AlInB4P4As2 (P-4m2)

This crystal was derived from InGa2P2As (I-4m2; itself made from GaP by substitution) by replacing Ga by B, then making a 1 + 1 superlattice of In and Al (001) planes (on the ordered crystal's own axes).

The geometry is from PBEsol (GPAW, 550 eV cutoff) under symmetry constraints. Single-point runs followed with the hybrid HSE06 (VASP) and r2SCAN (VASP). Values from the machine-learned potential SevenNet-0 follow a separate relaxation.

Computing times, on virtual CPUs of a shared server
Method | k-points | One run
PBEsol (GPAW) | 7×7×2 | 97 s on 2 CPUs
r2SCAN (VASP) | 7×7×2 | not given
HSE06 (VASP) | 4×4×1 | not given
SevenNet-0 | n/a | under 1 s on 1 CPU
One run is the wall time to compute the 12-atom cell from scratch, at fixed geometry with those k-points, plus any analysis of its bands, orbitals and charges, which differs between methods.

The formation energy's elemental references include orthorhombic P.

The crystal is tetragonal (P-4m2). Its primitive cell in POSCAR format:
AlInB4P4As2
1.0
0 -3.4645 0
-3.4645 0 0
0 0 -15.5551
P B As Al In
4 4 2 1 1
Direct
0 0.5 0.9013
0.5 0 0.3868
0 0.5 0.6132
0.5 0 0.0987
0 0 0.6797
0.5 0.5 0.1669
0.5 0.5 0.8331
0 0 0.3203
0.5 0 0.7566
0 0.5 0.2434
0 0 0
0.5 0.5 0.5

Al has 4 P at 2.31 Å; In has 4 P at 2.47 Å; B has 2 As at 2.10 to 2.11 and 2 P at 2.02 to 2.03 Å.

Property | Method and value
Band gap (eV) | PBEsol gives 0.08, HSE06 gives 0.88, r2SCAN gives 0.39
Formation energy (eV/atom) | PBEsol gives −0.069, SevenNet-0 gives −0.136
Volume per atom (Å³) | PBEsol gives 15.56, SevenNet-0 gives 15.62
Bulk modulus (GPa) | SevenNet-0 gives 102

The PBEsol gap is so narrow that the bands may be crossed or inverted.

At 0 K, SevenNet-0 finds no imaginary vibration in a supercell of 48 atoms.